Relaxed structures: RuIr3O8

One point defect at a time was put into RuIr3O8: O vacancy (site 1 of 3); Ru-on-Ir antisite (site 2 of 2); O interstitial. The perfect cell has 24 atoms. Its lattice was held, and the atoms relaxed.

RuIr3O8 (Immm), relaxed in r2SCAN (VASP):
{"group": "Immm", "cell": {"a": 6.324, "b": 6.364, "c": 6.366}, "sites": [["Ir", "2d", 0, 0.5, 0], ["Ir", "4e", 0.249, 0.5, 0.5], ["O", "4g", 0, 0.1918, 0], ["O", "4h", 0, 0.3061, 0.5], ["O", "8m", 0.2484, 0, 0.309], ["Ru", "2c", 0, 0, 0.5]]}

RuIr3O8 (Immm), relaxed in PBEsol (VASP):
{"group": "Immm", "cell": {"a": 6.297, "b": 6.334, "c": 6.335}, "sites": [["Ir", "2c", 0, 0, 0.5], ["Ir", "4e", 0.249, 0.5, 0.5], ["O", "4i", 0, 0, 0.1915], ["O", "4j", 0, 0.5, 0.3065], ["O", "8n", 0.2482, 0.3092, 0], ["Ru", "2d", 0, 0.5, 0]]}

A neutral O vacancy (site 1 of 3) in RuIr3O8 (Immm), 24-atom cell, relaxed in r2SCAN (VASP):
23
Lattice="0 0 6.3242 -4.5017 -4.5017 0 4.4999 -4.4999 0" pbc="T T T"
O -1.383 -5.883 0.004
Ir -4.488 -4.488 0.001
O -3.103 -3.103 0.004
O -1.383 -1.383 0.007
O -0.837 -8.098 1.607
O 0.84 -5.404 1.574
O -3.598 -5.337 1.607
O -0.904 -3.66 1.574
Ru -2.244 -2.244 1.575
Ir -2.199 -6.699 1.665
Ir -0.134 -4.634 3.129
O -3.103 -3.103 3.145
O -1.384 -1.384 3.15
Ir -4.487 -4.487 3.173
O 1.424 -3.075 3.195
O -0.857 -8.102 4.741
Ru -2.247 -6.747 4.718
O -3.603 -5.357 4.741
O 0.815 -5.409 4.716
O -0.909 -3.685 4.716
Ir -2.248 -2.248 4.733
Ir 0.002 -4.498 6.311
O 1.394 -3.106 6.308

A neutral O vacancy (site 1 of 3) in RuIr3O8 (Immm), 24-atom cell, relaxed in PBEsol (VASP):
23
Lattice="0 0 6.297 -4.4788 -4.4788 0 4.4794 -4.4794 0" pbc="T T T"
O -1.376 -5.855 0.001
Ir -4.465 -4.465 0
O -3.086 -3.086 0.006
O -1.378 -1.378 0.009
O -0.83 -8.061 1.598
O 0.833 -5.377 1.571
O -3.582 -5.31 1.598
O -0.897 -3.647 1.571
Ru -2.234 -2.234 1.569
Ir -2.192 -6.671 1.655
Ir -0.129 -4.609 3.121
O -3.086 -3.086 3.132
O -1.379 -1.379 3.136
Ir -4.466 -4.466 3.159
O 1.415 -3.064 3.178
O -0.847 -8.063 4.719
Ru -2.23 -6.709 4.689
O 0.813 -5.379 4.698
O -3.584 -5.327 4.719
O -0.9 -3.666 4.698
Ir -2.237 -2.237 4.714
Ir 0.004 -4.475 6.288
O 1.392 -3.087 6.278

A neutral Ru-on-Ir antisite (site 2 of 2) in RuIr3O8 (Immm), 24-atom cell, relaxed in r2SCAN (VASP):
24
Lattice="0 0 6.3242 -4.5017 -4.5017 0 4.4999 -4.4999 0" pbc="T T T"
Ir -0.001 -4.501 0.006
O -3.123 -3.123 0.008
O -1.378 -1.378 0.008
O 0.872 -5.374 1.58
O -0.874 -3.628 1.58
O 3.639 -3.639 1.571
Ru -2.251 -2.251 1.577
Ir 2.25 -2.25 1.582
O 0.861 -0.861 1.571
O -1.392 -5.892 3.173
Ir -0.001 -4.501 3.156
O -3.112 -3.112 3.153
O 1.391 -3.109 3.173
O -1.39 -1.39 3.153
Ir 0 0 3.168
O 0.862 -5.364 4.744
O -0.864 -3.638 4.744
Ir -2.251 -2.251 4.748
Ru 2.25 -2.25 4.743
O 3.63 -3.63 4.753
O 0.87 -0.87 4.753
O -1.391 -5.891 6.313
O 1.39 -3.11 6.313
Ru 0 0 6.32

A neutral Ru-on-Ir antisite (site 2 of 2) in RuIr3O8 (Immm), 24-atom cell, relaxed in PBEsol (VASP):
24
Lattice="0 0 6.297 -4.4788 -4.4788 0 4.4794 -4.4794 0" pbc="T T T"
Ir 0 -4.479 0.006
O -3.105 -3.105 0.01
O -1.374 -1.374 0.01
O 0.867 -5.346 1.573
O -0.867 -3.612 1.573
O 3.625 -3.625 1.563
Ru -2.239 -2.239 1.569
Ir 2.24 -2.24 1.575
O 0.855 -0.855 1.563
Ir 0 -4.479 3.142
O -3.095 -3.095 3.138
O -1.384 -1.384 3.138
O -1.385 -5.865 3.16
O 1.386 -3.094 3.16
Ir 0 0 3.155
O 0.858 -5.337 4.724
O -0.857 -3.621 4.724
O 3.616 -3.616 4.734
Ir -2.239 -2.239 4.728
Ru 2.24 -2.24 4.722
O 0.864 -0.864 4.734
O -1.384 -5.864 6.285
O 1.385 -3.094 6.285
Ru 0 0 6.292

A neutral O interstitial in RuIr3O8 (Immm), 24-atom cell, relaxed in r2SCAN (VASP):
25
Lattice="0 0 6.3242 -4.5017 -4.5017 0 4.4999 -4.4999 0" pbc="T T T"
O -1.345 -5.855 0
O 3.017 -5.859 0.043
Ir -0.015 -4.387 0.028
Ir -2.2 -6.772 1.539
O 3.615 -3.701 1.539
Ru 2.156 -6.724 1.599
O -3.611 -5.381 1.588
O 0.804 -5.308 1.621
O -0.936 -3.572 1.594
O -0.963 -6.342 3.032
O 3.018 -5.849 3.148
O 1.385 -3.114 3.123
O 1.304 -7.568 3.156
Ir -0.11 -4.461 3.221
Ir 4.451 -4.517 3.161
O -1.919 -4.852 4.045
Ru -2.206 -6.675 4.672
Ir 2.183 -6.707 4.753
O 0.789 -5.303 4.791
O 3.551 -3.675 4.754
O -0.611 -3.248 4.777
O 0.68 -0.961 4.75
O 1.339 -7.626 6.322
O 1.39 -3.012 6.264
Ir -0.041 -0.042 6.318

A neutral O interstitial in RuIr3O8 (Immm), 24-atom cell, relaxed in PBEsol (VASP):
25
Lattice="0 0 6.297 -4.4788 -4.4788 0 4.4794 -4.4794 0" pbc="T T T"
O 1.336 -7.588 0
O 3.001 -5.832 0.042
Ir -0.017 -4.367 0.025
Ir -2.187 -6.738 1.536
O 3.6 -3.687 1.535
Ru 2.147 -6.691 1.591
O -3.593 -5.354 1.583
O 0.793 -5.285 1.611
O -0.925 -3.552 1.587
O -0.958 -6.317 3.024
O 1.3 -7.529 3.142
O 3.004 -5.823 3.134
Ir 4.433 -4.497 3.148
O 1.385 -3.099 3.113
Ir -0.101 -4.432 3.202
O -1.912 -4.826 4.021
Ir 2.172 -6.674 4.733
Ru -2.196 -6.644 4.656
O 3.54 -3.66 4.734
O 0.678 -0.96 4.731
O 0.786 -5.273 4.765
O -0.61 -3.233 4.762
O 1.389 -3 6.236
O -1.34 -5.828 6.294
Ir -0.039 -0.043 6.292
